Relaxed structures: BaTiS3

In BaTiS3, every S atom was replaced by O or Te. Each began in the structure of BaTiS3, and the atoms and the lattice relaxed within its symmetry.

BaTiS3 (P63/mmc), unstable to distortion according to a learned potential, relaxed in WC (SIESTA):
{"group": "P6_3/mmc", "cell": {"a": 6.666, "c": 5.754}, "sites": [["Ba", "2d", "1/3", "2/3", 0.75], ["S", "6h", 0.1688, 0.3376, 0.25], ["Ti", "2a", 0, 0, 0]]}

BaTiO3 (P63/mmc), unstable to distortion according to a learned potential, relaxed in r2SCAN (VASP):
{"group": "P6_3/mmc", "cell": {"a": 5.788, "c": 5.065}, "sites": [["Ba", "2d", "1/3", "2/3", 0.75], ["O", "6h", 0.1503, 0.3006, 0.25], ["Ti", "2a", 0, 0, 0]]}

BaTiO3 (P63/mmc), unstable to distortion according to a learned potential, relaxed in PBE (Quantum ESPRESSO):
{"group": "P6_3/mmc", "cell": {"a": 5.823, "c": 5.092}, "sites": [["Ba", "2d", "1/3", "2/3", 0.75], ["O", "6h", 0.15, 0.3001, 0.25], ["Ti", "2a", 0, 0, 0]]}

BaTiTe3 (P63/mmc), unstable to distortion according to a learned potential, relaxed in r2SCAN (VASP):
{"group": "P6_3/mmc", "cell": {"a": 7.687, "c": 6.37}, "sites": [["Ba", "2d", "1/3", "2/3", 0.75], ["Te", "6h", 0.1708, 0.3417, 0.25], ["Ti", "2a", 0, 0, 0]]}

BaTiTe3 (P63/mmc), unstable to distortion according to a learned potential, relaxed in PBE (Quantum ESPRESSO):
{"group": "P6_3/mmc", "cell": {"a": 7.67, "c": 6.349}, "sites": [["Ba", "2d", "1/3", "2/3", 0.75], ["Te", "6h", 0.1724, 0.3449, 0.25], ["Ti", "2a", 0, 0, 0]]}

BaTiTe3 (P63/mmc), unstable to distortion according to a learned potential, relaxed in WC (SIESTA):
{"group": "P6_3/mmc", "cell": {"a": 7.564, "c": 6.255}, "sites": [["Ba", "2d", "1/3", "2/3", 0.75], ["Te", "6h", 0.1746, 0.3492, 0.25], ["Ti", "2a", 0, 0, 0]]}
